Crystal record: MgZnGa (P63/mmc)

MgZnGa was modelled from SrZnGa (P63/mmc) by replacing Sr by Mg.

How was it computed?
We optimised the atoms and lattice with plane-wave r2SCAN in our DFT code, keeping the symmetry. For comparison we relaxed it with the hybrid HSE06 (our DFT code).

Computing times, on virtual CPUs of a shared AMD EPYC server
Method | k-points | One run
r2SCAN (our DFT code) | 11×11×5 | 35 s on 1 CPU
MS2 (VASP) | 11×11×5 | not given
HSEsol (our DFT code) | 9×9×4 | 64 s on 4 CPUs
HSE06 (our DFT code) | 9×9×4 | 78 s on 4 CPUs
One run is the wall time to compute the 6-atom cell from scratch, at fixed geometry with those k-points, plus any analysis of its bands, orbitals and charges, which differs between methods.

The cell's proportions changed by 23% as it relaxed. A machine-learned potential finds that this structure, once disturbed, distorts and gains at least 11 meV per atom. The plasma energy is the unscreened one, from the bands' slopes on the Fermi surface, which was sampled on a fine grid of its own, and not on the k-mesh. It is not the plasmon's energy, which is shifted by transitions between bands. Among metals that have been measured, Drude fits to optical data mostly come within 10% of such values for simple and noble metals. They are up to about 40% lower for transition metals and their compounds, and lower still for strongly correlated ones. The mean over directions is a root mean square. The product ρλ of resistivity and mean free path follows from the Fermi surface alone, which was sampled on a fine grid of its own, and not on the k-mesh. It assumes one mean free path λ for all electrons, and gives neither ρ nor λ by itself. The smaller it is, the less resistivity a thin film's or wire's surfaces add. As a guide to real films it is rough: among metals that have been measured, fits to resistivity against thickness match it for some, and are larger for most, at times tenfold. The mean over directions is a harmonic one, and can be far from the value in any one direction: here the values in the basal plane and along c differ by a factor of up to 1.7. HSE06 tends to make a metal's bands too wide and its moments too large, so a GGA is often nearer to measurement.

Where are the atoms?
The crystal is hexagonal (P63/mmc). Its primitive cell in extended XYZ format, in Å:
6
Lattice="4.3287 0 0 -2.1643 3.7488 0 0 0 6.4093" pbc="T T T"
Zn 0 2.499 1.602
Zn 2.164 1.25 4.807
Ga 0 2.499 4.807
Ga 2.164 1.25 1.602
Mg 0 0 0
Mg 0 0 3.205

What does the calculation predict?
Property | r2SCAN | HSE06
Formation energy (eV/atom) | −0.107 | −0.096
Volume per atom (Å³) | 17.33 | 18.01
Drude plasma energy (mean over directions), in eV | 8.30 | n/a
Resistivity times mean free path, ρλ (mean over directions), in 10⁻¹⁶ Ω m² | 9.2 | n/a

It has no band gap in r2SCAN. It has none in HSEsol or HSE06 either.

What is known of its stability?
At 0 K, r2SCAN finds it unstable, with imaginary vibration at the zone centre (down to 45i cm⁻¹).